Orthorhombic FeRuP from first principles

FeRuP was modelled from FeCoP (Amm2; itself made from Fe2P by substitution) by replacing Co by Ru.

Method
VASP relaxed the cell in PBE, with PBE PAW potentials (P, Fe, Ru_pv), a 450 eV cutoff, Gaussian smearing of 0.1 eV. A copy was also relaxed with the machine-learned potential MACE-MPA-0.

Computing times, on virtual CPUs of a shared server
Method | k-points | One run
PBE (VASP) | 9×6×6 | 2.3 min on 16 CPUs
MACE-MPA-0 | n/a | under 1 s on 1 CPU
One run is the wall time to compute the 9-atom cell from scratch, at fixed geometry with those k-points, plus any analysis of its bands, orbitals and charges, which differs between methods.

The density of states is a broadened average over interpolated bands, and can be 20% or more from the value at the Fermi level itself. The formation energy's elemental references include orthorhombic P. The spins were started parallel, and another order may lie lower.

Structure
data_FeRuP
_symmetry_space_group_name_H-M 'Amm2'
_symmetry_Int_Tables_number 38
_cell_length_a 3.59
_cell_length_b 10.451
_cell_length_c 6.005
_cell_angle_alpha 90
_cell_angle_beta 90
_cell_angle_gamma 90
loop_
_atom_site_label
_atom_site_fract_x
_atom_site_fract_y
_atom_site_fract_z
P1 0 0.1576 0.4951
P2 0.5 0 0.9994
Fe1 0.5 0.1881 0.2129
Fe2 0 0 0.2522
Ru1 0.5 0 0.5872
Ru2 0 0.3641 0.3726

Properties
Formation energy (eV/atom): PBE gives −0.395, MACE-MPA-0 gives −0.417
Spin moment per atom (μB): PBE gives 0.70
Volume per atom (Å³): PBE gives 12.52, MACE-MPA-0 gives 12.45
Bulk modulus (GPa): MACE-MPA-0 gives 223
Density of states at E_F (states/eV per atom): PBE gives 0.89

It has no band gap in PBE, and the states at the Fermi level are mainly Fe d and Ru d.

Stability
At 0 K, MACE-MPA-0 finds it unstable, with imaginary vibration in a supercell of 72 atoms (down to 61i cm⁻¹).